Computed properties of Nb4CoNi5Al2 (Amm2)

This crystal was derived from Nb2Co3Al (P63/mmc) by replacing 83.3% of the Co by Ni in an ordered pattern.

The geometry is from r2SCAN (500 eV cutoff) under symmetry constraints. Values from the hybrid HSE06 and the machine-learned potential MACE-MPA-0 follow a separate relaxation.

Computing times, on virtual CPUs of a shared AMD EPYC server
Method | k-points | One run
r2SCAN | 7×7×4 | 2.2 min on 1 CPU
r2SCAN+rVV10 | 7×7×4 | 77 s on 1 CPU
HSE06 | 7×7×4 | 2 min on 6 CPUs
MACE-MPA-0 | n/a | under 1 s on 1 CPU
One run is the wall time to compute the 12-atom cell from scratch, at fixed geometry with those k-points, plus any analysis of its bands, orbitals and charges, which differs between methods.

The properties listed below are for a state with no moment on Co or Ni. HSE06 tends to make a metal's bands too wide and its moments too large, so a GGA is often nearer to measurement. The density of states is a broadened average over interpolated bands, and can be 20% or more from the value at the Fermi level itself.

The crystal is orthorhombic (Amm2). Its primitive cell in POSCAR format:
Nb4CoNi5Al2
1.0
4.8946 0.0132 0
-2.4358 4.219 0
0 0 7.687
Al Ni Co Nb
2 5 1 4
Direct
0.9993 0.9996 0.9991
0.9993 0.9996 0.5009
0.8344 0.6609 0.25
0.1716 0.3437 0.75
0.1716 0.8279 0.75
0.8344 0.1735 0.25
0.6551 0.8276 0.75
0.3501 0.175 0.25
0.3317 0.6658 0.0621
0.6605 0.3302 0.9453
0.6605 0.3302 0.5547
0.3317 0.6658 0.4379

Method | Formation energy (eV/atom) | Volume per atom (Å³) | Bulk modulus (GPa) | Density of states within 0.4 eV of E_F (states/eV per atom)
r2SCAN | −0.329 | 13.25 | n/a | 1.17
HSE06 | −0.215 | 13.16 | n/a | 0.85
MACE-MPA-0 | −0.355 | 13.52 | 179 | n/a

It has no band gap in r2SCAN, and the states at the Fermi level are mainly Nb d and Ni d. It has none in HSE06 either.

At 0 K, r2SCAN finds a vibration that is very soft or unstable.